Crystal record: ScCdAg2 (P4mm)

ScCdAg2 was derived from ScAuAg2 (P4mm) by replacing Au by Cd.

Method
The geometry is from r2SCAN (our DFT code, 500 eV cutoff) under symmetry constraints. Values from the hybrid HSE06 (our DFT code) follow a separate relaxation.

Computing times, on virtual CPUs of a shared Intel Xeon server
Method | k-points | One run
r2SCAN (our DFT code) | 10×10×6 | 1.8 min on 1 CPU
TM (VASP) | 10×10×6 | not given
r2SCAN+SOC (our DFT code) | 10×10×6 | 3.4 min on 1 CPU
HSE06 (our DFT code) | 8×8×5 | 2.7 min on 2 CPUs
One run is the wall time to compute the 4-atom cell from scratch, at fixed geometry with those k-points, plus any analysis of its bands, orbitals and charges, which differs between methods.

The plasma energy is the unscreened one, from the bands' slopes on the Fermi surface, which was sampled on a fine grid of its own, and not on the k-mesh. It is not the plasmon's energy, which is shifted by transitions between bands. Among metals that have been measured, Drude fits to optical data mostly come within 10% of such values for simple and noble metals. They are up to about 40% lower for transition metals and their compounds, and lower still for strongly correlated ones. The mean over directions is a root mean square. The resistivity is only the part that phonons cause in a perfect, ordered crystal, by the Boltzmann equation with harmonic phonons and no thermal expansion. In tests, half of 74 compounds measured 1.1 to 2 times r2SCAN's value, or 1.2 to 2.1 times PBEsol's, in part from their defects. A quarter measured more, carbides often several times as much, and a few about a third less than was computed. The mean over directions is the inverse of the mean conductivity, and is near a polycrystal's value. HSE06 tends to make a metal's bands too wide and its moments too large, so a GGA is often nearer to measurement.

Structure
The crystal is tetragonal (P4mm). Its primitive cell in POSCAR format:
ScCdAg2
1.0
3.4501 0 0
0 3.4501 0
0 0 6.5025
Sc Ag Cd
1 2 1
Direct
0 0 0.9718
0 0 0.4925
0.5 0.5 0.7304
0.5 0.5 0.2563

Properties
Formation energy (eV/atom): r2SCAN gives −0.175, HSE06 gives −0.177
Volume per atom (Å³): r2SCAN gives 19.35, HSE06 gives 19.69
Resistivity from phonons at 300 K (mean over directions), in μΩ cm: r2SCAN gives 21.4
Drude plasma energy (mean over directions), in eV: r2SCAN gives 4.81

It has no band gap in r2SCAN. It has none in HSE06 either. Local-orbital vdW-DF2 in the program SIESTA disagrees on the volume per atom, giving 21.74 Å³.

Stability
At 0 K, r2SCAN finds no imaginary vibration in a supercell of 128 atoms, though the machine-learned potential SevenNet-0 finds a vibration that is very soft or unstable.